Computed properties of KHfO3 (C2/m)

The starting structure is a calculated one from the Alexandria database (agm003128282).

Method
Structure relaxed by HSE06 in our DFT code. Relaxed separately: r2SCAN (our DFT code) and the machine-learned potential MACE-MPA-0+D3(BJ).

Computing times, on virtual CPUs of a shared AMD EPYC server
Method | k-points | One run
HSE06 (our DFT code) | 7×7×4 | 71 s on 4 CPUs
r2SCAN (our DFT code) | 7×7×4 | 69 s on 1 CPU
r2SCAN+rVV10 (VASP) | 7×7×4 | not given
TASK (VASP) | 7×7×4 | not given
RS-DDH (our DFT code) | 4×4×2 | 48 s on 1 CPU
HSE06+BSE (VASP) | 6×6×4 | not given
MACE-MPA-0+D3(BJ) | n/a | under 1 s on 1 CPU
One run is the wall time to compute the 10-atom cell from scratch, at fixed geometry with those k-points, plus any analysis of its bands, orbitals and charges, which differs between methods. One run of RS-DDH (our DFT code) leaves out the run for its permittivity. The time of a method with +BSE in its name includes its semilocal bands and screening, but not the run whose gap it borrows.

Structure
The crystal is monoclinic (C2/m). Its primitive cell in extended XYZ format, in Å:
10
Lattice="5.5327 -2.0581 -0.0013 5.5327 2.0581 -0.0013 -3.5705 0 6.2627" pbc="T T T"
O -1.574 0 5.894
O 9.069 0 0.366
O 1.568 0 5.037
O 5.927 0 1.223
O 3.41 0 2.497
O 4.085 0 3.763
K -0.157 0 2.87
K 7.652 0 3.39
Hf 4.015 0 0.431
Hf 3.48 0 5.829

K has 7 O at 2.59 to 2.87 Å; Hf has 6 O at 2.00 to 2.17 Å.

Properties
Property | Method and value
Band gap (eV) | HSE06 gives 5.52, r2SCAN gives 4.21
Formation energy (eV/atom) | HSE06 gives −2.597, r2SCAN gives −2.761, MACE-MPA-0+D3(BJ) gives −2.789
Volume per atom (Å³) | HSE06 gives 14.26, r2SCAN gives 14.18, MACE-MPA-0+D3(BJ) gives 14.31
Bulk modulus (GPa) | HSE06 gives 112, r2SCAN gives 113, MACE-MPA-0+D3(BJ) gives 100
Shear modulus (GPa) | HSE06 gives 49, r2SCAN gives 50, MACE-MPA-0+D3(BJ) gives 46
Debye temperature from elasticity (K) | HSE06 gives 386, r2SCAN gives 389, MACE-MPA-0+D3(BJ) gives 372

In HSE06 the gap is indirect. TASK in the program GPAW has no result, as it didn't converge within the allowed steps. Excitons were added by the Bethe-Salpeter equation (HSE06+BSE, in VASP), on PBEsol bands moved rigidly to the gap of HSE06. In tests, such excitons' binding energies lay up to 35% above those of published calculations. The ions are held still. In a polar crystal their screening weakens the real binding, at times severalfold if it is well under 1 eV. The equation's k-mesh and limited bands can put its refractive index 5% off, or 10% near the absorption edge. HSE06's gap is often 1 to 3 eV too narrow in a wide-gap crystal, and about 1 eV in a thin film, which puts the excitons too low by as much, and an index up to 15% too high. In HSE06+BSE, the lowest direct exciton's binding energy is 2.28 eV, the lowest bright exciton's energy is 3.63 eV and the mean refractive index at 589 nm is 1.97. The binding energy counts from the smallest direct gap, and that exciton is dark or weak.

Stability
At 0 K, PBEsol in our DFT code finds no imaginary vibration at the zone centre.